Orthorhombic Hf2ZrPt3Zn3 from first principles

This crystal was built from ZrPtAl (P-62m) by replacing Al by Zn, then replacing 66.7% of the Zr by Hf in an ordered pattern.

Method
Structure relaxed by r2SCAN in our DFT code. Relaxed separately: PBEsol (our DFT code) and the machine-learned potential PET-OMat-S.

Computing times, on virtual CPUs of a shared AMD EPYC server
Method | k-points | One run
r2SCAN (our DFT code) | 5×5×9 | 1.8 min on 1 CPU
PBEsol (our DFT code) | 5×5×9 | 63 s on 1 CPU
rSCAN (VASP) | 5×5×9 | not given
PET-OMat-S | n/a | under 1 s on 1 CPU
One run is the wall time to compute the 9-atom cell from scratch, at fixed geometry with those k-points, plus any analysis of its bands, orbitals and charges, which differs between methods.

The density of states is a broadened average over interpolated bands, and can be 20% or more from the value at the Fermi level itself.

Properties
Method | Formation energy (eV/atom) | Volume per atom (Å³) | Bulk modulus (GPa) | Density of states within 0.4 eV of E_F (states/eV per atom)
r2SCAN | −0.886 | 17.16 | n/a | 0.57
PBEsol | −0.814 | 16.84 | 167 | 0.60
PET-OMat-S | −0.832 | 17.43 | 149 | n/a

It has no band gap in r2SCAN.

Stability
At 0 K, r2SCAN finds no imaginary vibration at the zone centre.

Structure
{"space_group": "Amm2 (No. 38)", "abc_angstrom": [3.502, 12.392, 7.117], "angles": [90, 90, 90], "sites": [["Zn", "4e", 0.5, 0.3671, 0.3666], ["Zn", "2b", 0.5, 0, 0.2675], ["Hf", "4d", 0, 0.198, 0.1981], ["Zr", "2a", 0, 0, 0.6027], ["Pt", "2a", 0, 0, 0.0025], ["Pt", "4e", 0.5, 0.1683, 0.499]]}